Tetragonal CaMgTe2Mo2O12 from first principles

This crystal was derived from MgTeMoO6 (P21212) by replacing 50% of the Mg by Ca in an ordered pattern.

How was it computed?
VASP relaxed the cell in r2SCAN+rVV10, with PBE PAW potentials (O, Mg, Ca_sv, Mo_sv, Te), a 520 eV cutoff, Gaussian smearing of 0.02 eV. That geometry also served for the hybrid HSE06 (VASP). A copy was also relaxed with rev-vdW-DF2 (VASP).

Computing times, on virtual CPUs of a shared Intel Xeon server
Method | k-points | One run
r2SCAN+rVV10 (VASP) | 4×4×2 | 3.9 min on 6 CPUs
rev-vdW-DF2 (VASP) | 4×4×2 | 3.6 min on 8 CPUs
r2SCAN (VASP) | 4×4×2 | 7.3 min on 1 CPU
HSE06 (VASP) | 2×2×1 | 4.9 min on 4 CPUs
DD-r2SCANH (VASP) | 2×2×1 | 4.9 min on 4 CPUs
HSE06+BSE (VASP) | 5×5×3 | 32 min on 16 CPUs
One run is the wall time to compute the 18-atom cell from scratch, at fixed geometry with those k-points, plus any analysis of its bands, orbitals and charges, which differs between methods. One run of DD-r2SCANH (VASP) leaves out the run for its permittivity. The time of a method with +BSE in its name includes its semilocal bands and screening, but not the run whose gap it borrows.

The HSE06 k-mesh misses a band edge, which was reached by a step of 0.15 eV along the r2SCAN+rVV10 bands. Spin-orbit coupling is left out of the properties listed below, though the crystal holds Te. Optical values are for the mean permittivity over polarisations, from direct transitions, broadened by 0.1 eV or more, and lack excitons, local fields and phonons. They have a k-mesh of their own (8×8×4), which can leave them a few per cent off. For HSE06 they come from the transitions of r2SCAN+rVV10, all moved by the difference between the direct gaps, which can jump by a few tenths of an eV where that gap changes its k-point or its bands. The onset of absorption is not the band gap. In tests on known crystals, it was typically 23% too low in PBEsol and 8% too low in r2SCAN, but 9% too high with the hybrid HSE06.

Where are the atoms?
data_CaMgTe2Mo2O12
_symmetry_space_group_name_H-M 'P-4'
_symmetry_Int_Tables_number 81
_cell_length_a 5.228
_cell_length_b 5.228
_cell_length_c 8.882
_cell_angle_alpha 90
_cell_angle_beta 90
_cell_angle_gamma 90
loop_
_atom_site_label
_atom_site_fract_x
_atom_site_fract_y
_atom_site_fract_z
O1 0.1964 0.3295 0.5693
O2 0.2179 0.6666 0.1177
O3 0.2558 0.1912 0.2095
Ca1 0 0 0
Mg1 0.5 0.5 0
Mo1 0.5 0 0.3128
Te1 0 0.5 0.256

What does the calculation predict?
Band gap (eV): r2SCAN+rVV10 gives 3.34, HSE06 gives 4.24, rev-vdW-DF2 gives 3.01
Formation energy (eV/atom): r2SCAN+rVV10 gives −2.165, rev-vdW-DF2 gives −2.119
Volume per atom (Å³): r2SCAN+rVV10 gives 13.48, rev-vdW-DF2 gives 13.75
Onset of strong absorption (10 per μm), in eV: r2SCAN+rVV10 gives 3.44, HSE06 gives 4.34, rev-vdW-DF2 gives 3.13

In r2SCAN+rVV10 the valence edge is mainly O p; the conduction edge is mainly Mo d and O p. Excitons were added by the Bethe-Salpeter equation (HSE06+BSE, in VASP), on PBEsol bands moved rigidly to the gap of HSE06. In tests, such excitons' binding energies lay up to 35% above those of published calculations. The ions are held still. In a polar crystal their screening weakens the real binding, at times severalfold if it is well under 1 eV. The equation's k-mesh and limited bands can put its refractive index 5% off, or 10% near the absorption edge. HSE06's gap is often 1 to 3 eV too narrow in a wide-gap crystal, and about 1 eV in a thin film, which puts the excitons too low by as much, and an index up to 15% too high. In HSE06+BSE, the lowest direct exciton's binding energy is 0.76 eV, the lowest bright exciton's energy is 3.50 eV, the onset of strong absorption is 3.37 eV and the mean refractive index at 589 nm is 2.32. The binding energy counts from the smallest direct gap, and that exciton is bright.